Crystal record: Ni4In6BiSb (Amm2)

This crystal was built from Ag2In3Bi (Fmm2; itself made from AgIn2 by substitution) by replacing Ag by Ni, then replacing 50% of the Bi by Sb in an ordered pattern.

Method
r2SCAN: meta-GGA DFT (our DFT code), gave the structure
HSE06: hybrid DFT (our DFT code), at the r2SCAN geometry
PBEsol: plane-wave DFT (our DFT code), relaxed for itself
SevenNet-0: machine-learned potential, relaxed for itself

Computing times, on virtual CPUs of a shared AMD EPYC server
Method | k-points | One run
r2SCAN (our DFT code) | 5×5×5 | 1.8 min on 1 CPU
r2SCAN (VASP) | 5×5×5 | not given
PBEsol (our DFT code) | 5×5×5 | 59 s on 1 CPU
r2SCAN+rVV10 (our DFT code) | 5×5×5 | 65 s on 1 CPU
HSE06 (our DFT code) | 5×5×5 | 1.8 min on 6 CPUs
SevenNet-0 | n/a | under 1 s on 1 CPU
PBEsol+DMFT (w2dynamics) | 6×6×6 | not given
One run is the wall time to compute the 12-atom cell from scratch, at fixed geometry with those k-points, plus any analysis of its bands, orbitals and charges, which differs between methods. DMFT's k-points and times are for primitive cells, which can have fewer atoms, and one run covers its bands and all the iterations of its loop.

The properties listed below are for a state with no moment on Ni. HSE06 tends to make a metal's bands too wide and its moments too large, so a GGA is often nearer to measurement. The density of states is a broadened average over interpolated bands, and can be 20% or more from the value at the Fermi level itself.

Structure
data_Ni4In6BiSb
_symmetry_space_group_name_H-M 'Amm2'
_symmetry_Int_Tables_number 38
_cell_length_a 5.489
_cell_length_b 8.987
_cell_length_c 9.195
_cell_angle_alpha 90
_cell_angle_beta 90
_cell_angle_gamma 90
loop_
_atom_site_label
_atom_site_fract_x
_atom_site_fract_y
_atom_site_fract_z
Ni1 0.2567 0.2571 0.2528
In1 0.5 0.1726 0.0023
In2 0 0.1722 0.4971
In3 0.5 0 0.3348
In4 0 0 0.8236
Sb1 0.5 0 0.6671
Bi1 0 0 0.1645

Properties
Method | Formation energy (eV/atom) | Volume per atom (Å³) | Bulk modulus (GPa) | Density of states within 0.4 eV of E_F (states/eV per atom)
r2SCAN | −0.089 | 18.90 | n/a | 0.47
HSE06 | n/a | n/a | n/a | 0.36
PBEsol | −0.130 | 18.50 | 94 | 0.48
SevenNet-0 | −0.133 | 19.57 | 78 | n/a

It has no band gap in r2SCAN. It has none in HSE06 either. Dynamical mean-field theory (PBEsol+DMFT in w2dynamics; U = 8.5 eV and J = 0.93 eV on Ni d; a static U of 2 eV on Sb p) describes the paramagnet at 600 K. Such results depend on U and J, and some true Mott insulators stay metals. The paramagnet is a Fermi liquid. It has a mass enhancement of 1.2 and no large unscreened d moment.

Stability
At 0 K, PBEsol finds no imaginary vibration at the zone centre.